Computed properties of Ba2CdPBi (Cmc21)

Ba2CdPBi was built from Ca2CdSbBi (Cmc21) by replacing Sb by P, then replacing Ca by Ba.

Structure relaxed by PBEsol in the program VASP. Also run on that structure: the hybrid HSE06 (VASP). Relaxed separately: the machine-learned potential MACE-MPA-0+D3(BJ).

Computing times, on virtual CPUs of a shared Intel Xeon server
Method | k-points | One run
PBEsol (VASP) | 6×4×6 | 2 min on 8 CPUs
r2SCAN (VASP) | 6×4×6 | 3.7 min on 8 CPUs
SCAN+rVV10 (VASP) | 6×4×6 | 6.5 min on 4 CPUs
LC-ωPBE (VASP) | 3×2×3 | 4.2 min on 16 CPUs
HSE06 (VASP) | 4×3×4 | 17 min on 16 CPUs
MACE-MPA-0+D3(BJ) | n/a | under 1 s on 1 CPU
One run is the wall time to compute the 10-atom cell from scratch, at fixed geometry with those k-points, plus any analysis of its bands, orbitals and charges, which differs between methods. Semilocal runs correct the energies, forces and stresses of HSE06 (VASP) for a coarse k-mesh, and a single run's time leaves them out.

Spin-orbit coupling is left out of the properties listed below, though the crystal holds Bi. The formation energy's elemental references include orthorhombic P. Optical values are for the mean permittivity over polarisations, from direct transitions, broadened by 0.1 eV or more, and lack excitons, local fields and phonons. They have a k-mesh of their own (8×6×8), which can leave them a few per cent off. For HSE06 they come from the transitions of PBEsol, all moved by the difference between the direct gaps, which can jump by a few tenths of an eV where that gap changes its k-point or its bands. The onset of absorption is not the band gap. In tests on known crystals, it was typically 23% too low in PBEsol and 8% too low in r2SCAN, but 9% too high with the hybrid HSE06. The HSE06 k-mesh is coarse, which can put its gap about 0.1 eV off. A review of the runs doubts the band gap, onset of strong absorption (10 per μm), formation energy and volume per atom from r2SCAN (VASP), as this method may have relaxed the cell to another structure than the given one.

The crystal is orthorhombic (Cmc21). Its primitive cell in extended XYZ format, in Å:
10
Lattice="-4.6979 0 0 0 0 -7.6174 -2.349 -9.2946 0" pbc="T T T"
Ba -2.349 -8.818 -3.94
Ba -4.698 -0.477 -0.132
Ba -2.349 -5.808 -6.15
Ba -4.698 -3.486 -2.342
Cd -2.349 -1.721 -5.018
Cd -4.698 -7.574 -1.209
P -2.349 -1.031 -2.374
P -4.698 -8.263 -6.183
Bi -2.349 -6.037 -2.04
Bi -4.698 -3.258 -5.849

Method | Band gap (eV) | Formation energy (eV/atom) | Volume per atom (Å³) | Onset of strong absorption (10 per μm), in eV
PBEsol | 0.32 | −0.820 | 33.26 | 1.46
HSE06 | 0.90 | n/a | n/a | 1.94
MACE-MPA-0+D3(BJ) | n/a | −0.778 | 33.38 | n/a

In PBEsol the gap is direct; the valence edge is mainly Bi p and P p. LC-ωPBE typically makes a semiconductor's gap 4.5 eV too wide. The hybrid LC-ωPBE in the program VASP disagrees on the band gap, giving 5.08 eV. r2SCAN in the program VASP disagrees on the volume per atom, giving 35.74 Å³.

At 0 K, MACE-MPA-0+D3(BJ) finds no imaginary vibration in a supercell of 40 atoms.